Relaxed structures: HfSi

One point defect at a time was put into HfSi: Si vacancy; Hf vacancy; O interstitial. The perfect cell has 32 atoms. Its lattice was held, and the atoms relaxed.

A neutral O interstitial in HfSi (Pnma), 32-atom cell, relaxed in PBEsol (Quantum ESPRESSO):
33
Lattice="-6.8302 0 -5.204 6.8302 0 -5.204 0 -7.5212 -5.204" pbc="T T T"
Si 0.157 -6.581 -12.209
Si -3.124 -6.581 -11.121
Si 3.74 -6.581 -10.987
Hf -1.212 -4.667 -11.044
Hf 1.212 -6.581 -9.765
Si -3.665 -4.608 -9.788
Hf -5.676 -6.581 -9.743
Si 3.119 -4.685 -9.656
Hf 1.186 -2.809 -9.749
Si -0.275 -4.697 -8.537
Si 6.517 -4.712 -8.525
Hf -2.207 -2.831 -8.455
Hf 4.623 -2.809 -8.455
Si -0.313 -0.929 -8.525
Hf -2.166 -6.581 -8.437
Hf 4.575 -6.581 -8.423
O -4.238 -6.581 -8.199
Hf -4.625 -4.744 -7.163
Hf 2.222 -4.684 -7.154
Hf -4.608 -0.957 -7.154
Hf 2.205 -0.896 -7.163
Si 0.318 -6.581 -7.09
Si -6.534 -2.824 -7.077
Si 0.297 -2.817 -7.077
Si -3.126 -2.868 -5.953
Si 3.704 -2.773 -5.953
Hf -1.198 -4.711 -5.863
Hf 5.633 -0.929 -5.863
Hf -1.212 -0.974 -5.84
Si -3.665 -1.033 -4.584
Hf 1.186 -2.832 -4.545
Si 3.119 -0.956 -4.451
Si -0.275 -0.944 -3.333
